Relaxed structures: Li7Mn4CoO12

Biaxial strain was applied to Li7Mn4CoO12 in the (001) plane. Positive strain is tensile. Indices refer to the conventional cell of the ordered crystal (C2). The atoms and the rest of the lattice relaxed, so that the only stress is the imposed one.

Li7Mn4CoO12 (C2), -1% biaxial strain in the (001) plane, spin-polarized, not the ground state, relaxed in PBEsol (VASP):
{"group": "C2", "cell": {"a": 4.971, "b": 8.339, "c": 9.621, "beta": 98.29}, "sites": [["Co", "2b", 0, 0.1671, 0.5], ["Li", "2a", 0, 0.3337, 0], ["Li", "4c", 0.2204, 0.1699, 0.2419], ["Li", "4c", 0.2387, 0.4966, 0.2444], ["Li", "4c", 0.2464, 0.8332, 0.2427], ["Mn", "2a", 0, 0.0002, 0], ["Mn", "2a", 0, 0.6657, 0], ["Mn", "2b", 0, 0.4971, 0.5], ["Mn", "2b", 0, 0.8364, 0.5], ["O", "4c", 0.1031, 0.3328, 0.3798], ["O", "4c", 0.105, 0.0014, 0.382], ["O", "4c", 0.1114, 0.8328, 0.887], ["O", "4c", 0.138, 0.6666, 0.3929], ["O", "4c", 0.1485, 0.5104, 0.8881], ["O", "4c", 0.1485, 0.1563, 0.8889]]}

Li7Mn4CoO12 (C2), +1% biaxial strain in the (001) plane, spin-polarized, not the ground state, relaxed in PBEsol (VASP):
{"group": "C2", "cell": {"a": 5.072, "b": 8.507, "c": 9.528, "beta": 98.2}, "sites": [["Co", "2b", 0, 0.1671, 0.5], ["Li", "2a", 0, 0.334, 0], ["Li", "4c", 0.2159, 0.1694, 0.2428], ["Li", "4c", 0.2421, 0.4969, 0.2469], ["Li", "4c", 0.2471, 0.8332, 0.2441], ["Mn", "2a", 0, 0.6656, 0], ["Mn", "2a", 0, 0.9999, 0], ["Mn", "2b", 0, 0.4974, 0.5], ["Mn", "2b", 0, 0.8363, 0.5], ["O", "4c", 0.1011, 0.3332, 0.3801], ["O", "4c", 0.1025, 0.0011, 0.3825], ["O", "4c", 0.1084, 0.8326, 0.8875], ["O", "4c", 0.1417, 0.6668, 0.3952], ["O", "4c", 0.1507, 0.1548, 0.8896], ["O", "4c", 0.1511, 0.5119, 0.8888]]}

Li7Mn4CoO12 (C2), +2% biaxial strain in the (001) plane, spin-polarized, not the ground state, relaxed in PBEsol (VASP) (doubtful):
{"group": "C2", "cell": {"a": 5.122, "b": 8.592, "c": 9.48, "beta": 98.21}, "sites": [["Co", "2b", 0, 0.1671, 0.5], ["Li", "2a", 0, 0.3342, 0], ["Li", "4c", 0.2141, 0.1692, 0.2429], ["Li", "4c", 0.244, 0.4971, 0.2477], ["Li", "4c", 0.2477, 0.833, 0.2444], ["Mn", "2a", 0, 0.6656, 0], ["Mn", "2a", 0, 0.9998, 0], ["Mn", "2b", 0, 0.4976, 0.5], ["Mn", "2b", 0, 0.8362, 0.5], ["O", "4c", 0.101, 0.3335, 0.3805], ["O", "4c", 0.1025, 0.0009, 0.3831], ["O", "4c", 0.1069, 0.8326, 0.8877], ["O", "4c", 0.1432, 0.6668, 0.3964], ["O", "4c", 0.1514, 0.1541, 0.8899], ["O", "4c", 0.1522, 0.5126, 0.8892]]}

Li7Mn4CoO12 (C2), +2% biaxial strain in the (001) plane, other dimensions held, spin-polarized, not the ground state, relaxed in PBEsol (VASP):
{"group": "C2", "cell": {"a": 5.122, "b": 8.592, "c": 9.579, "beta": 98.41}, "sites": [["Co", "2b", 0, 0.1671, 0.5], ["Li", "2a", 0, 0.3342, 0], ["Li", "4c", 0.2141, 0.1687, 0.2431], ["Li", "4c", 0.2441, 0.4974, 0.2478], ["Li", "4c", 0.2472, 0.8331, 0.2446], ["Mn", "2a", 0, 0.6657, 0], ["Mn", "2a", 0, 0.9999, 0], ["Mn", "2b", 0, 0.4974, 0.5], ["Mn", "2b", 0, 0.8362, 0.5], ["O", "4c", 0.1001, 0.3333, 0.3811], ["O", "4c", 0.1014, 0.0009, 0.3837], ["O", "4c", 0.1061, 0.8327, 0.8884], ["O", "4c", 0.1424, 0.6667, 0.3971], ["O", "4c", 0.1511, 0.1538, 0.8903], ["O", "4c", 0.152, 0.513, 0.8896]]}
